Monoclinic Cd2ZnHgSe2Te2 from first principles

This crystal was modelled from CdZnSeTe (R3m; itself made from ZnTe by substitution) by replacing 50% of the Zn by Hg in an ordered pattern.

How was it computed?
The geometry is from PBEsol (VASP, 450 eV cutoff) under symmetry constraints. Single-point runs followed with the hybrid HSE06 (VASP). Values from the machine-learned potential MACE-MPA-0+D3(BJ) follow a separate relaxation.

Computing times, on virtual CPUs of a shared AMD EPYC server
Method | k-points | One run
PBEsol (VASP) | 6×4×6 | 2.9 min on 12 CPUs
r2SCAN (VASP) | 6×4×6 | 13 min on 16 CPUs
OFR2 (VASP) | 6×4×6 | 8.4 min on 16 CPUs
HSE06 (VASP) | 3×2×3 | 19 min on 16 CPUs
MACE-MPA-0+D3(BJ) | n/a | under 1 s on 1 CPU
One run is the wall time to compute the 16-atom cell from scratch, at fixed geometry with those k-points, plus any analysis of its bands, orbitals and charges, which differs between methods.

Spin-orbit coupling is left out of the properties listed below, though the crystal holds Hg and Te.

What does the calculation predict?
Property | Method and value
Band gap (eV) | PBEsol gives 0.00, HSE06 gives 0.53
Formation energy (eV/atom) | PBEsol gives −0.360, MACE-MPA-0+D3(BJ) gives −0.351
Volume per atom (Å³) | PBEsol gives 29.69, MACE-MPA-0+D3(BJ) gives 30.49
Bulk modulus (GPa) | MACE-MPA-0+D3(BJ) gives 42

It has no band gap in PBEsol.

What is known of its stability?
At 0 K, MACE-MPA-0+D3(BJ) finds no imaginary vibration in a supercell of 32 atoms.

Where are the atoms?
The crystal is monoclinic (Cm). Its primitive cell in extended XYZ format, in Å:
16
Lattice="-4.3588 0 0 0 -7.5854 -0.0173 2.1794 1.2974 14.3702" pbc="T T T"
Hg -2.179 -6.334 8.711
Hg -2.179 -3.744 5.435
Zn 0 -2.482 8.699
Zn 0 -0.019 5.419
Se 0 -0.121 7.865
Se -2.179 -3.653 8.099
Se 0 -5.193 4.71
Se -2.179 -1.124 4.691
Cd -2.179 -1.274 12.591
Cd 0 -4.949 12.493
Cd 0 -5.101 2.098
Cd -2.179 -1.231 2.063
Te -2.179 -6.31 11.502
Te 0 -2.447 11.349
Te -2.179 -6.306 0.906
Te 0 -2.56 1.001